Relaxed structures: LiFePO4

Biaxial strain was applied to LiFePO4 in the (100) plane. Positive strain is tensile. The atoms and the rest of the lattice relaxed, so that the only stress is the imposed one.

LiFePO4 (Pnma), spin-polarized, not the ground state, relaxed in PBE (VASP):
{"group": "Pnma", "cell": {"a": 10.415, "b": 6.036, "c": 4.733}, "sites": [["Fe", "4c", 0.2177, 0.75, 0.4773], ["Li", "4a", 0, 0, 0], ["O", "4c", 0.042, 0.75, 0.7072], ["O", "4c", 0.0955, 0.25, 0.7469], ["O", "8d", 0.1671, 0.0451, 0.29], ["P", "4c", 0.0954, 0.25, 0.4223]]}

LiFePO4 (Pnma), -0.8% biaxial strain in the (100) plane, spin-polarized, not the ground state, relaxed in PBE (VASP):
{"group": "Pnma", "cell": {"a": 10.492, "b": 5.987, "c": 4.695}, "sites": [["Fe", "4c", 0.2179, 0.75, 0.4797], ["Li", "4a", 0, 0, 0], ["O", "4c", 0.0414, 0.75, 0.7068], ["O", "4c", 0.0956, 0.25, 0.7497], ["O", "8d", 0.1664, 0.044, 0.2891], ["P", "4c", 0.095, 0.25, 0.4229]]}

LiFePO4 (Pnma), +0.8% biaxial strain in the (100) plane, spin-polarized, not the ground state, relaxed in PBE (VASP):
{"group": "Pnma", "cell": {"a": 10.339, "b": 6.084, "c": 4.771}, "sites": [["Fe", "4c", 0.2177, 0.75, 0.4752], ["Li", "4a", 0, 0, 0], ["O", "4c", 0.0426, 0.75, 0.7075], ["O", "4c", 0.0955, 0.25, 0.7442], ["O", "8d", 0.1678, 0.0463, 0.2908], ["P", "4c", 0.0958, 0.25, 0.4217]]}

LiFePO4 (Pnma), +1.6% biaxial strain in the (100) plane, spin-polarized, not the ground state, relaxed in PBE (VASP):
{"group": "Pnma", "cell": {"a": 10.266, "b": 6.132, "c": 4.809}, "sites": [["Fe", "4c", 0.2176, 0.75, 0.4734], ["Li", "4a", 0, 0, 0], ["O", "4c", 0.0432, 0.75, 0.7075], ["O", "4c", 0.0957, 0.25, 0.7415], ["O", "8d", 0.1685, 0.0474, 0.2916], ["P", "4c", 0.0962, 0.25, 0.4211]]}

LiFePO4 (Pnma), +1.6% biaxial strain in the (100) plane, other dimensions held, spin-polarized, not the ground state, relaxed in PBE (VASP):
{"group": "Pnma", "cell": {"a": 10.416, "b": 6.132, "c": 4.809}, "sites": [["Fe", "4c", 0.2168, 0.75, 0.4766], ["Li", "4a", 0, 0, 0], ["O", "4c", 0.0408, 0.75, 0.7041], ["O", "4c", 0.0969, 0.25, 0.7441], ["O", "8d", 0.1685, 0.0474, 0.2938], ["P", "4c", 0.0969, 0.25, 0.4235]]}
